SrCaCl4 (P4/mmm)

SrCaCl4 was built from SrCl2 (Fm-3m) by making a 1 + 1 superlattice of Sr and Ca (001) planes.

The geometry is from PBEsol (Quantum ESPRESSO, 40 Ry cutoff) under symmetry constraints. Single-point runs followed with the hybrid HSE06 (VASP). Values from the machine-learned potential PET-MAD-S 1.6 and r2SCAN (GPAW) follow a separate relaxation.

Computing times, on virtual CPUs of a shared Intel Xeon server
Method | k-points | One run
PBEsol (Quantum ESPRESSO) | 6×6×4 | 2.1 min on 1 CPU
r2SCAN (GPAW) | 6×6×4 | not given
TASK (VASP) | 6×6×4 | not given
CAM-B3LYP (VASP) | 3×3×2 | not given
HSE06 (VASP) | 3×3×2 | not given
HSE06+BSE (VASP) | 4×4×3 | not given
PET-MAD-S 1.6 | n/a | under 1 s on 1 CPU
One run is the wall time to compute the 6-atom cell from scratch, at fixed geometry with those k-points, plus any analysis of its bands, orbitals and charges, which differs between methods. The time of a method with +BSE in its name includes its semilocal bands and screening, but not the run whose gap it borrows.

A machine-learned potential finds that this structure, once disturbed, distorts and gains at least 18 meV per atom.

The crystal is tetragonal, P4/mmm (No. 123), with a = 4.779 Å, c = 6.787 Å. Its sites are Cl 4i (0, 1/2, 0.242); Ca 1a (0, 0, 0); Sr 1d (1/2, 1/2, 1/2). Sr has 8 Cl at 2.96 Å; Ca has 8 Cl at 2.90 Å.

At 0 K, PBEsol finds no imaginary vibration at the zone centre, though PET-MAD-S 1.6 finds it unstable, with imaginary vibration in a supercell of 48 atoms (down to 47i cm⁻¹).

Property | PBEsol | HSE06 | PET-MAD-S 1.6 | r2SCAN
Band gap (eV) | 4.82 | 6.31 | n/a | 5.47
Formation energy (eV/atom) | −2.504 | n/a | −2.790 | −2.764
Volume per atom (Å³) | 25.84 | n/a | 26.74 | 26.69
Mean static permittivity | 9.2 | n/a | n/a | n/a
Bulk modulus (GPa) | 41 | n/a | 42 | 41
Long-wavelength refractive index | 1.77 | n/a | n/a | n/a
Shear modulus (GPa) | 14 | n/a | 13 | 14

In PBEsol the gap is direct in this ordered cell; the valence edge is mainly Cl p; the conduction edge is mainly Sr d and Ca d. CAM-B3LYP typically makes a semiconductor's gap 2.5 eV too wide. The hybrid CAM-B3LYP in the program VASP disagrees on the band gap, giving 9.31 eV. Excitons were added by the Bethe-Salpeter equation (HSE06+BSE, in VASP), on PBEsol bands moved rigidly to the gap of HSE06. The equation's k-mesh and limited bands can put its refractive index 5% off, or 10% near the absorption edge. HSE06's gap is often 1 to 3 eV too narrow in a wide-gap crystal, and about 1 eV in a thin film, which puts the excitons too low by as much, and an index up to 15% too high. In HSE06+BSE, the mean refractive index at 589 nm is 1.93.